Crystal record: Au2Pd2SnBi (Cmcm)

Au2Pd2SnBi was built from Au2Cu2SnBi (I4mm; itself made from CuAuSn by substitution) by rearranging the Sn and Bi atoms into a pattern of space group Cmcm, then replacing Cu by Pd.

Method
Structure relaxed by r2SCAN in the program VASP. Relaxed separately: PBEsol (VASP) and the machine-learned potential PET-OMat-S.

Computing times, on virtual CPUs of a shared AMD EPYC server
Method | k-points | One run
r2SCAN (VASP) | 6×6×6 | 4.6 min on 16 CPUs
PBEsol (VASP) | 6×6×6 | 2.7 min on 8 CPUs
PET-OMat-S | n/a | under 1 s on 1 CPU
One run is the wall time to compute the 12-atom cell from scratch, at fixed geometry with those k-points, plus any analysis of its bands, orbitals and charges, which differs between methods.

The density of states is a broadened average over interpolated bands, and can be 20% or more from the value at the Fermi level itself.

Structure
Orthorhombic, Cmcm (No. 63), with a = 6.030 Å, b = 13.267 Å, c = 6.006 Å
Pd 8d (1/4, 1/4, 0)
Sn 4c (0, 0.3941, 1/4)
Bi 4c (0, 0.0992, 1/4)
Au 4c (0, 0.6021, 1/4), 4c (0, 0.1132, 3/4)

Properties
Method | Formation energy (eV/atom) | Volume per atom (Å³) | Bulk modulus (GPa) | Density of states within 0.4 eV of E_F (states/eV per atom)
r2SCAN | −0.199 | 20.02 | n/a | 0.44
PBEsol | −0.233 | 19.45 | n/a | 0.46
PET-OMat-S | −0.230 | 20.62 | 90 | n/a

It has no band gap in r2SCAN.

Stability
At 0 K, PET-OMat-S finds no imaginary vibration in a supercell of 48 atoms.